Relaxed structures: ZrTa2

Films of ZrTa2 with (10-10) faces were cut to different thicknesses. Each has the bulk's composition, and bare surfaces. The in-plane lattice was held at the bulk's, and all atoms relaxed.

ZrTa2 (P63/mmc), relaxed in r2SCAN+D3(BJ):
{"group": "P6_3/mmc", "cell": {"a": 5.545, "c": 8.902}, "sites": [["Ta", "2a", 0, 0, 0], ["Ta", "6h", 0.1706, 0.3411, 0.75], ["Zr", "4f", "1/3", "2/3", 0.0635]]}

The (10-10) surface of ZrTa2 (P63/mmc), 4.8 Å film, relaxed in r2SCAN:
12
Lattice="5.5721 0 0 0 8.9447 0 0 0 16.2652" pbc="T T F"
Ta 2.786 2.236 6.606
Zr 0 0.62 6.788
Zr 0 3.852 6.788
Ta 1.341 6.709 7.308
Ta 4.231 6.709 7.308
Ta 2.786 0 8.133
Ta 2.786 4.472 8.133
Ta 1.341 2.236 8.958
Ta 4.231 2.236 8.958
Zr 0 5.092 9.477
Zr 0 8.325 9.477
Ta 2.786 6.709 9.66

The (10-10) surface of ZrTa2 (P63/mmc), 4.8 Å film, relaxed in PBEsol:
12
Lattice="5.5236 0 0 0 8.8757 0 0 0 16.2652" pbc="T T F"
Ta 2.762 2.219 6.621
Zr 0 0.625 6.82
Zr 0 3.813 6.82
Ta 1.331 6.657 7.267
Ta 4.193 6.657 7.267
Ta 2.762 0 8.133
Ta 2.762 4.438 8.133
Ta 1.331 2.219 8.998
Ta 4.193 2.219 8.998
Zr 0 5.063 9.445
Zr 0 8.251 9.445
Ta 2.762 6.657 9.645

The (10-10) surface of ZrTa2 (P63/mmc), 4.8 Å film, relaxed in r2SCAN+D3(BJ):
12
Lattice="5.5455 0 0 0 8.9016 0 0 0 16.2652" pbc="T T F"
Ta 2.773 2.225 6.597
Zr 0 0.617 6.767
Zr 0 3.834 6.767
Ta 1.329 6.676 7.293
Ta 4.216 6.676 7.293
Ta 2.773 0 8.133
Ta 2.773 4.451 8.133
Ta 1.329 2.225 8.972
Ta 4.216 2.225 8.972
Zr 0 5.067 9.499
Zr 0 8.285 9.499
Ta 2.773 6.676 9.668

The (10-10) surface of ZrTa2 (P63/mmc), 9.6 Å film, relaxed in r2SCAN:
24
Lattice="5.5721 0 0 0 8.9447 0 0 0 21.0499" pbc="T T F"
Ta 2.786 2.236 6.565
Zr 0 0.596 6.732
Zr 0 3.876 6.732
Ta 1.298 6.709 7.314
Ta 4.274 6.709 7.314
Ta 2.786 4.509 8.137
Ta 2.786 8.908 8.137
Ta 1.382 2.236 8.925
Ta 4.19 2.236 8.925
Zr 0 5.039 9.703
Ta 2.786 6.709 9.743
Zr 0 8.378 9.703
Zr 2.786 0.566 11.347
Ta 0 2.236 11.307
Zr 2.786 3.906 11.347
Ta 1.404 6.709 12.125
Ta 4.169 6.709 12.125
Ta 0 0.036 12.913
Ta 0 4.436 12.913
Ta 1.488 2.236 13.736
Ta 4.085 2.236 13.736
Zr 2.786 5.068 14.318
Zr 2.786 8.349 14.318
Ta 0 6.709 14.485

The (10-10) surface of ZrTa2 (P63/mmc), 9.6 Å film, relaxed in PBEsol:
24
Lattice="5.5236 0 0 0 8.8757 0 0 0 21.0499" pbc="T T F"
Ta 2.762 2.219 6.587
Zr 0 0.6 6.788
Zr 0 3.837 6.788
Ta 1.289 6.657 7.324
Ta 4.234 6.657 7.324
Ta 2.762 4.464 8.148
Ta 2.762 8.849 8.148
Ta 1.372 2.219 8.973
Ta 4.152 2.219 8.973
Zr 0 4.999 9.706
Ta 2.762 6.657 9.734
Zr 0 8.314 9.706
Zr 2.762 0.561 11.344
Ta 0 2.219 11.316
Zr 2.762 3.876 11.344
Ta 1.39 6.657 12.077
Ta 4.134 6.657 12.077
Ta 0 0.026 12.902
Ta 0 4.412 12.902
Ta 1.472 2.219 13.726
Ta 4.051 2.219 13.726
Zr 2.762 5.038 14.262
Zr 2.762 8.275 14.262
Ta 0 6.657 14.463

The (10-10) surface of ZrTa2 (P63/mmc), 9.6 Å film, relaxed in r2SCAN+D3(BJ):
24
Lattice="5.5455 0 0 0 8.9016 0 0 0 21.0499" pbc="T T F"
Ta 2.773 2.225 6.556
Zr 0 0.596 6.725
Zr 0 3.855 6.725
Ta 1.293 6.676 7.305
Ta 4.252 6.676 7.305
Ta 2.773 4.487 8.139
Ta 2.773 8.866 8.139
Ta 1.374 2.225 8.929
Ta 4.171 2.225 8.929
Zr 0 5.015 9.704
Ta 2.773 6.676 9.745
Zr 0 8.338 9.704
Zr 2.773 0.564 11.346
Ta 0 2.225 11.305
Zr 2.773 3.887 11.346
Ta 1.398 6.676 12.121
Ta 4.147 6.676 12.121
Ta 0 0.036 12.911
Ta 0 4.415 12.911
Ta 1.48 2.225 13.745
Ta 4.066 2.225 13.745
Zr 2.773 5.047 14.325
Zr 2.773 8.306 14.325
Ta 0 6.676 14.494

The (10-10) surface of ZrTa2 (P63/mmc), 14.4 Å film, relaxed in r2SCAN:
36
Lattice="5.5721 0 0 0 8.9447 0 0 0 25.8346" pbc="T T F"
Ta 2.786 2.236 6.535
Zr 0 0.605 6.705
Zr 0 3.868 6.705
Ta 1.295 6.709 7.294
Ta 4.278 6.709 7.294
Ta 2.786 4.506 8.113
Ta 2.786 8.911 8.113
Ta 1.378 2.236 8.903
Ta 4.194 2.236 8.903
Zr 0 5.045 9.674
Ta 2.786 6.709 9.726
Zr 0 8.372 9.674
Zr 2.786 0.566 11.299
Ta 0 2.236 11.283
Zr 2.786 3.907 11.299
Ta 1.422 6.709 12.091
Ta 4.151 6.709 12.091
Ta 0 0 12.917
Ta 0 4.472 12.917
Ta 1.422 2.236 13.744
Ta 4.151 2.236 13.744
Zr 2.786 5.038 14.536
Zr 2.786 8.379 14.536
Ta 0 6.709 14.552
Ta 2.786 2.236 16.109
Zr 0 0.573 16.161
Zr 0 3.899 16.161
Ta 1.378 6.709 16.931
Ta 4.194 6.709 16.931
Ta 2.786 0.034 17.722
Ta 2.786 4.438 17.722
Ta 1.295 2.236 18.541
Ta 4.278 2.236 18.541
Zr 0 5.077 19.129
Zr 0 8.34 19.129
Ta 2.786 6.709 19.299

The (10-10) surface of ZrTa2 (P63/mmc), 14.4 Å film, relaxed in PBEsol:
36
Lattice="5.5236 0 0 0 8.8757 0 0 0 25.8346" pbc="T T F"
Ta 2.762 2.219 6.582
Zr 0 0.605 6.777
Zr 0 3.833 6.777
Ta 1.285 6.657 7.337
Ta 4.238 6.657 7.337
Ta 2.762 4.464 8.148
Ta 2.762 8.849 8.148
Ta 1.368 2.219 8.965
Ta 4.156 2.219 8.965
Zr 0 5.006 9.703
Ta 2.762 6.657 9.746
Zr 0 8.307 9.703
Zr 2.762 0.56 11.319
Ta 0 2.219 11.303
Zr 2.762 3.877 11.319
Ta 1.41 6.657 12.087
Ta 4.114 6.657 12.087
Ta 0 0 12.917
Ta 0 4.438 12.917
Ta 1.41 2.219 13.747
Ta 4.114 2.219 13.747
Zr 2.762 4.998 14.516
Ta 0 6.657 14.532
Zr 2.762 8.315 14.516
Zr 0 0.568 16.132
Ta 2.762 2.219 16.089
Zr 0 3.87 16.132
Ta 1.368 6.657 16.87
Ta 4.156 6.657 16.87
Ta 2.762 0.026 17.686
Ta 2.762 4.412 17.686
Ta 1.285 2.219 18.498
Ta 4.238 2.219 18.498
Zr 0 5.043 19.057
Zr 0 8.27 19.057
Ta 2.762 6.657 19.252

The (10-10) surface of ZrTa2 (P63/mmc), 14.4 Å film, relaxed in r2SCAN+D3(BJ):
36
Lattice="5.5455 0 0 0 8.9016 0 0 0 25.8346" pbc="T T F"
Ta 2.773 2.225 6.535
Zr 0 0.605 6.705
Zr 0 3.846 6.705
Ta 1.29 6.676 7.296
Ta 4.256 6.676 7.296
Ta 2.773 4.483 8.125
Ta 2.773 8.869 8.125
Ta 1.371 2.225 8.917
Ta 4.175 2.225 8.917
Zr 0 5.02 9.685
Ta 2.773 6.676 9.735
Zr 0 8.332 9.685
Zr 2.773 0.564 11.307
Ta 0 2.225 11.288
Zr 2.773 3.887 11.307
Ta 1.415 6.676 12.089
Ta 4.13 6.676 12.089
Ta 0 0 12.917
Ta 0 4.451 12.917
Ta 1.415 2.225 13.745
Ta 4.13 2.225 13.745
Zr 2.773 5.015 14.528
Ta 0 6.676 14.547
Zr 2.773 8.338 14.528
Ta 2.773 2.225 16.1
Zr 0 0.57 16.15
Zr 0 3.881 16.15
Ta 1.371 6.676 16.917
Ta 4.175 6.676 16.917
Ta 2.773 0.032 17.709
Ta 2.773 4.419 17.709
Ta 1.29 2.225 18.539
Ta 4.256 2.225 18.539
Zr 0 5.056 19.129
Zr 0 8.296 19.129
Ta 2.773 6.676 19.3
